Cubic CsKTe from first principles

CsKTe was derived from CsKSe (F-43m; itself made from K2Te by substitution) by replacing Se by Te.

Method
The geometry is from PBEsol (VASP, 450 eV cutoff) under symmetry constraints. Single-point runs followed with G0W0@PBE (ABINIT) and all-electron LDA+SOC (Elk). Values from the machine-learned potential PET-OMAD-S+D3(BJ) follow a separate relaxation.

The G0W0@PBE k-mesh misses a band edge, which was reached by a step of 0.09 eV along the PBEsol bands.

Structure
Cubic, F-43m (No. 216), with a = 8.505 Å
K 4d (1/4, 1/4, 3/4)
Te 4a (0, 0, 0)
Cs 4c (1/4, 1/4, 1/4)

Properties
Property | Method and value
Band gap (eV) | PBEsol gives 1.90, G0W0@PBE gives 3.37, LDA+SOC gives 1.55
Formation energy (eV/atom) | PBEsol gives −0.986, PET-OMAD-S+D3(BJ) gives −0.993
Volume per atom (Å³) | PBEsol gives 51.26, PET-OMAD-S+D3(BJ) gives 47.85
Mean static permittivity | PBEsol gives 6.5
Bulk modulus (GPa) | PBEsol gives 13, PET-OMAD-S+D3(BJ) gives 14
Harmonic-mean electron mass (m_e) | PBEsol gives 0.310, LDA+SOC gives 0.293
Harmonic-mean hole mass (m_e) | LDA+SOC gives 1.95
Mean electronic permittivity | PBEsol gives 3.61
Shear modulus (GPa) | PBEsol gives 4, PET-OMAD-S+D3(BJ) gives 4

In PBEsol the gap is indirect; the valence edge is mainly Te p. Local-orbital LDA in the program CP2K disagrees on the harmonic-mean hole mass, giving 2.44 m_e.

Stability
At 0 K, PBEsol finds no imaginary vibration at the zone centre.

Computing times, on virtual CPUs of a shared server
Method | k-points | One run
PBEsol (VASP) | 6×6×6 | not given
LDA+SOC (Elk) | 6×6×6 | 7.9 min on 2 CPUs
r2SCAN+D4 (VASP) | 6×6×6 | not given
HSE06@PBE (GPAW) | 3×3×3 | not given
G0W0@PBE (ABINIT) | 3×3×3 | not given
PET-OMAD-S+D3(BJ) | n/a | under 1 s on 1 CPU
One run is the wall time to compute the 3-atom cell from scratch, at fixed geometry with those k-points, plus any analysis of its bands, orbitals and charges, which differs between methods.